Computed properties of SrSi2 (P63mc)

This crystal was derived from BaSi2 (P63mc; itself a constructed crystal) by replacing Ba by Sr.

r2SCAN: meta-GGA DFT (our DFT code), gave the structure
PBEsol: plane-wave DFT (our DFT code), relaxed for itself

Computing times, on virtual CPUs of a shared AMD EPYC server
Method | k-points | One run
r2SCAN (our DFT code) | 11×11×4 | 45 s on 1 CPU
PBEsol (our DFT code) | 11×11×4 | 21 s on 1 CPU
r2SCAN+D3(BJ) (GPAW) | 11×11×4 | not given
HSE06 (our DFT code) | 9×9×3 | 73 s on 2 CPUs
HISS+SOC (our DFT code) | 9×9×3 | 2.1 min on 8 CPUs
One run is the wall time to compute the 6-atom cell from scratch, at fixed geometry with those k-points, plus any analysis of its bands, orbitals and charges, which differs between methods.

The plasma energy is the unscreened one, from the bands' slopes on the Fermi surface, which was sampled on a fine grid of its own, and not on the k-mesh. It is not the plasmon's energy, which is shifted by transitions between bands. Among metals that have been measured, Drude fits to optical data mostly come within 10% of such values for simple and noble metals. They are up to about 40% lower for transition metals and their compounds, and lower still for strongly correlated ones. The mean over directions is a root mean square. The resistivity is only the part that phonons cause in a perfect, ordered crystal, by the Boltzmann equation with harmonic phonons and no thermal expansion. In tests, half of 74 compounds measured 1.1 to 2 times r2SCAN's value, or 1.2 to 2.1 times PBEsol's, in part from their defects. A quarter measured more, carbides often several times as much, and a few about a third less than was computed. The mean over directions is the inverse of the mean conductivity, and is near a polycrystal's value.

data_SrSi2
_symmetry_space_group_name_H-M 'P63mc'
_symmetry_Int_Tables_number 186
_cell_length_a 3.95
_cell_length_b 3.95
_cell_length_c 10.788
_cell_angle_alpha 90
_cell_angle_beta 90
_cell_angle_gamma 120
loop_
_atom_site_label
_atom_site_fract_x
_atom_site_fract_y
_atom_site_fract_z
Si1 0 0 0.2201
Si2 0.3333 0.6667 0.301
Sr1 0.6667 0.3333 0.4992

At 0 K, r2SCAN finds no imaginary vibration in a supercell of 192 atoms.

Method | Formation energy (eV/atom) | Volume per atom (Å³) | Resistivity from phonons at 300 K (mean over directions), in μΩ cm | Drude plasma energy (mean over directions), in eV
r2SCAN | −0.401 | 24.30 | n/a | 2.07
PBEsol | −0.388 | 23.64 | 26.8 | 2.38

It has no band gap in r2SCAN, and the states at the Fermi level are mainly Si p and Sr d. It has none in HSE06 or HISS+SOC either.

A sample of this composition has been made, with a cell that fits P4132 (Manna et al., 2021).